Relaxed structures: Au2Si

The crystal structure of Au2Si was changed from Fm-3m to Cmc21 or Cmcm. The composition was held, and the atoms and the lattice relaxed within each structure's symmetry.

Au2Si (Fm-3m), relaxed in TM (VASP):
{"group": "Fm-3m", "cell": {"a": 5.945}, "sites": [["Au", "8c", 0.25, 0.25, 0.25], ["Si", "4a", 0, 0, 0]]}

Au2Si (Cmc21), unstable to distortion according to a learned potential, relaxed in r2SCAN (our DFT code):
{"group": "Cmc2_1", "cell": {"a": 2.901, "b": 12.125, "c": 6.261}, "sites": [["Au", "4a", 0, 0.0244, 0.4969], ["Au", "4a", 0, 0.2609, 0.0131], ["Si", "4a", 0, 0.3857, 0.6814]]}

Au2Si (Cmc21), unstable to distortion according to a learned potential, relaxed in PBEsol (our DFT code):
{"group": "Cmc2_1", "cell": {"a": 2.883, "b": 12.201, "c": 6.11}, "sites": [["Au", "4a", 0, 0.0276, 0.4995], ["Au", "4a", 0, 0.261, 0.9873], ["Si", "4a", 0, 0.3863, 0.3218]]}

Au2Si (Cmc21), unstable to distortion according to a learned potential, relaxed in TM (VASP):
{"group": "Cmc2_1", "cell": {"a": 2.874, "b": 12.361, "c": 6.003}, "sites": [["Au", "4a", 0, 0.0306, 0.0056], ["Au", "4a", 0, 0.2587, 0.5086], ["Si", "4a", 0, 0.3876, 0.1772]]}

Au2Si (Cmc21), unstable to distortion according to a learned potential, relaxed in HSE06 (our DFT code):
{"group": "Cmc2_1", "cell": {"a": 2.886, "b": 12.154, "c": 6.3}, "sites": [["Au", "4a", 0, 0.0244, 0.4959], ["Au", "4a", 0, 0.2594, 0.0112], ["Si", "4a", 0, 0.3868, 0.6843]]}

Au2Si (Cmcm), unstable to distortion according to a learned potential, relaxed in r2SCAN (our DFT code):
{"group": "Cmcm", "cell": {"a": 7.03, "b": 6.543, "c": 5.078}, "sites": [["Au", "8g", 0.1964, 0.1931, 0.25], ["Si", "4c", 0, 0.1361, 0.75]]}

Au2Si (Cmcm), unstable to distortion according to a learned potential, relaxed in PBEsol (our DFT code):
{"group": "Cmcm", "cell": {"a": 7.134, "b": 6.329, "c": 4.983}, "sites": [["Au", "8g", 0.1926, 0.1895, 0.25], ["Si", "4c", 0, 0.1491, 0.75]]}

Au2Si (Cmcm), unstable to distortion according to a learned potential, relaxed in TM (VASP) (doubtful: it relaxed to a cell whose proportions differ from the given one's by over 8%):
{"group": "Cmcm", "cell": {"a": 7.313, "b": 6.101, "c": 4.922}, "sites": [["Au", "8g", 0.1893, 0.181, 0.25], ["Si", "4c", 0, 0.1686, 0.75]]}

Au2Si (Cmcm), unstable to distortion according to a learned potential, relaxed in HSE06 (our DFT code):
{"group": "Cmcm", "cell": {"a": 7.026, "b": 6.598, "c": 5.048}, "sites": [["Au", "8g", 0.1974, 0.1897, 0.25], ["Si", "4c", 0, 0.1353, 0.75]]}
